HfPd4Au4 (I4/mmm)

The starting structure is a calculated one, made by putting other elements into a structure from the Materials Project or the Crystallography Open Database and relaxing it with the learned potential PET-OMat.

Method
Structure relaxed by r2SCAN in the program VASP. Relaxed separately: PBEsol (Quantum ESPRESSO) and the machine-learned potential PET-MAD-S 1.6.

Computing times, on virtual CPUs of a shared Intel Xeon server
Method | k-points | One run
r2SCAN (VASP) | 9×9×9 | not given
r2SCAN (GPAW) | 9×9×9 | 16 min on 8 CPUs
PBEsol (Quantum ESPRESSO) | 9×9×9 | not given
PET-MAD-S 1.6 | n/a | under 1 s on 1 CPU
One run is the wall time to compute the 9-atom cell from scratch, at fixed geometry with those k-points, plus any analysis of its bands, orbitals and charges, which differs between methods.

The density of states is a broadened average over interpolated bands, and can be 20% or more from the value at the Fermi level itself.

Structure
data_HfPd4Au4
_symmetry_space_group_name_H-M 'I4/mmm'
_symmetry_Int_Tables_number 139
_cell_length_a 8.725
_cell_length_b 8.725
_cell_length_c 3.899
_cell_angle_alpha 90
_cell_angle_beta 90
_cell_angle_gamma 90
loop_
_atom_site_label
_atom_site_fract_x
_atom_site_fract_y
_atom_site_fract_z
Pd1 0.3391 0.3391 0
Hf1 0 0 0
Au1 0 0.3292 0

Properties
Method | Formation energy (eV/atom) | Volume per atom (Å³) | Bulk modulus (GPa) | Density of states at E_F (states/eV per atom)
r2SCAN | −0.470 | 16.49 | n/a | 0.21
PBEsol | −0.459 | 16.02 | n/a | 0.24
PET-MAD-S 1.6 | −0.439 | 16.58 | 136 | n/a

It has no band gap in r2SCAN.

Stability
At 0 K, PET-MAD-S 1.6 finds no imaginary vibration in a supercell of 72 atoms.